Relaxed structures: BaSrHf2O6

In BaSrHf2O6, a fraction x of the Hf atoms was replaced by Zr. Every composition used one cell of 20 atoms with 4 of these sites, and the atoms and the lattice relaxed.

BaSrHf2O6 (Cmcm), relaxed in PBE (VASP):
{"group": "Cmcm", "cell": {"a": 8.293, "b": 8.341, "c": 8.293}, "sites": [["Ba", "4c", 0, 0.4958, 0.25], ["Hf", "8d", 0.25, 0.25, 0], ["O", "8e", 0.2377, 0.5, 0], ["O", "8f", 0, 0.2324, 0.0342], ["O", "8g", 0.2152, 0.2441, 0.75], ["Sr", "4c", 0, 0.0059, 0.75]]}

Ba2Sr2Hf3ZrO12 (P-1), relaxed in PBE (VASP):
{"group": "P-1", "cell": {"a": 5.89, "b": 5.891, "c": 8.31, "alpha": 89.98, "beta": 89.98, "gamma": 89.66}, "sites": [["Ba", "2i", 0.4953, 0.4954, 0.7494], ["Hf", "1d", 0.5, 0, 0], ["Hf", "1f", 0.5, 0, 0.5], ["Hf", "1g", 0, 0.5, 0.5], ["O", "2i", 0.0295, 0.4565, 0.2514], ["O", "2i", 0.2266, 0.2241, 0.964], ["O", "2i", 0.2356, 0.2356, 0.535], ["O", "2i", 0.2587, 0.7414, 0.4993], ["O", "2i", 0.2713, 0.7311, 0.0007], ["O", "2i", 0.4586, 0.0301, 0.2502], ["Sr", "2i", 0.0067, 0.0063, 0.252], ["Zr", "1c", 0, 0.5, 0]]}

BaSrHfZrO6 (C2/c), relaxed in r2SCAN (VASP):
{"group": "C2/c", "cell": {"a": 8.27, "b": 8.327, "c": 8.269, "beta": 90.01}, "sites": [["Ba", "4e", 0, 0.4958, 0.25], ["Hf", "4c", 0.25, 0.25, 0], ["O", "8f", 0.0015, 0.2318, 0.0358], ["O", "8f", 0.2136, 0.2436, 0.7515], ["O", "8f", 0.2375, 0.4986, 0.9999], ["Sr", "4e", 0, 0.006, 0.75], ["Zr", "4d", 0.25, 0.25, 0.5]]}

BaSrHfZrO6 (C2/c), relaxed in PBE (VASP):
{"group": "C2/c", "cell": {"a": 8.32, "b": 8.372, "c": 8.325, "beta": 90.0}, "sites": [["Ba", "4e", 0, 0.4948, 0.25], ["Hf", "4c", 0.25, 0.25, 0], ["O", "8f", 0.0013, 0.2288, 0.0371], ["O", "8f", 0.2123, 0.2433, 0.7512], ["O", "8f", 0.2338, 0.4989, 0.9999], ["Sr", "4e", 0, 0.007, 0.75], ["Zr", "4d", 0.25, 0.25, 0.5]]}

Ba2Sr2HfZr3O12 (P-1), relaxed in PBE (VASP):
{"group": "P-1", "cell": {"a": 5.91, "b": 5.912, "c": 8.343, "alpha": 89.98, "beta": 89.98, "gamma": 89.63}, "sites": [["Ba", "2i", 0.4945, 0.4945, 0.7494], ["Hf", "1f", 0.5, 0, 0.5], ["O", "2i", 0.0316, 0.453, 0.2502], ["O", "2i", 0.2226, 0.2225, 0.9613], ["O", "2i", 0.2333, 0.2307, 0.5378], ["O", "2i", 0.2636, 0.7387, 0.4994], ["O", "2i", 0.2733, 0.7269, 0.0006], ["O", "2i", 0.455, 0.0321, 0.2514], ["Sr", "2i", 0.0077, 0.0073, 0.2521], ["Zr", "1c", 0, 0.5, 0], ["Zr", "1d", 0.5, 0, 0], ["Zr", "1g", 0, 0.5, 0.5]]}

BaSrZr2O6 (Cmcm), relaxed in PBE (VASP):
{"group": "Cmcm", "cell": {"a": 8.347, "b": 8.402, "c": 8.359}, "sites": [["Ba", "4c", 0, 0.494, 0.25], ["O", "8e", 0.2302, 0.5, 0], ["O", "8f", 0, 0.2256, 0.0396], ["O", "8g", 0.2098, 0.2425, 0.75], ["Sr", "4c", 0, 0.008, 0.75], ["Zr", "8d", 0.25, 0.25, 0]]}
